Relaxed structures: ZrCl4

In ZrCl4, every Cl atom was replaced by F, Br or I. Each began in the structure of ZrCl4, and the atoms and the lattice relaxed within its symmetry.

ZrCl4 (P2/c), relaxed in rev-vdW-DF2 (VASP):
{"group": "P2/c", "cell": {"a": 6.299, "b": 7.363, "c": 6.205, "beta": 108.89}, "sites": [["Cl", "4g", 0.2313, 0.1092, 0.9964], ["Cl", "4g", 0.2578, 0.368, 0.4856], ["Zr", "2e", 0, 0.1671, 0.25]]}

ZrF4 (P2/c), relaxed in r2SCAN+D3(BJ) (VASP):
{"group": "P2/c", "cell": {"a": 5.47, "b": 4.964, "c": 4.981, "beta": 117.03}, "sites": [["F", "4g", 0.2231, 0.0658, 0.6795], ["F", "4g", 0.2232, 0.4342, 0.0432], ["Zr", "2e", 0, 0.25, 0.25]]}

ZrF4 (started in P2/c), relaxed in rev-vdW-DF2 (VASP) (doubtful: it relaxed to a cell whose proportions differ from the given one's by over 8%):
{"group": "Ccce", "origin": 2, "cell": {"a": 5.002, "b": 9.828, "c": 4.985}, "sites": [["F", "16i", 0.1825, 0.1384, 0.4348], ["Zr", "4b", 0, 0.25, 0.75]]}

ZrBr4 (P2/c), relaxed in r2SCAN+D3(BJ) (VASP):
{"group": "P2/c", "cell": {"a": 6.706, "b": 7.81, "c": 6.567, "beta": 108.78}, "sites": [["Br", "4g", 0.2327, 0.1113, 0.996], ["Br", "4g", 0.2565, 0.3661, 0.4833], ["Zr", "2e", 0, 0.1621, 0.25]]}

ZrBr4 (P2/c), relaxed in rev-vdW-DF2 (VASP):
{"group": "P2/c", "cell": {"a": 6.677, "b": 7.799, "c": 6.543, "beta": 108.57}, "sites": [["Br", "4g", 0.2347, 0.1119, 0.9944], ["Br", "4g", 0.2575, 0.3673, 0.4857], ["Zr", "2e", 0, 0.1626, 0.25]]}

ZrI4 (P2/c), relaxed in r2SCAN+D3(BJ) (VASP):
{"group": "P2/c", "cell": {"a": 7.268, "b": 8.458, "c": 7.099, "beta": 108.61}, "sites": [["I", "4g", 0.2348, 0.1129, 0.9947], ["I", "4g", 0.2557, 0.3663, 0.4839], ["Zr", "2e", 0, 0.1576, 0.25]]}

ZrI4 (P2/c), relaxed in rev-vdW-DF2 (VASP):
{"group": "P2/c", "cell": {"a": 7.201, "b": 8.391, "c": 7.047, "beta": 108.46}, "sites": [["I", "4g", 0.238, 0.1143, 0.9931], ["I", "4g", 0.257, 0.3688, 0.4879], ["Zr", "2e", 0, 0.1582, 0.25]]}

ZrBr4 (P2/c), held on the lattice of ZrCl4, relaxed in r2SCAN+D3(BJ) (VASP):
{"group": "P2/c", "cell": {"a": 6.323, "b": 7.365, "c": 6.224, "beta": 109.05}, "sites": [["Br", "4g", 0.2508, 0.119, 0.9929], ["Br", "4g", 0.2642, 0.3815, 0.505], ["Zr", "2e", 0, 0.1681, 0.25]]}

ZrBr4 (P2/c), held on the lattice of ZrCl4, relaxed in rev-vdW-DF2 (VASP):
{"group": "P2/c", "cell": {"a": 6.299, "b": 7.363, "c": 6.205, "beta": 108.9}, "sites": [["Br", "4g", 0.253, 0.12, 0.9915], ["Br", "4g", 0.2644, 0.3824, 0.5069], ["Zr", "2e", 0, 0.1676, 0.25]]}
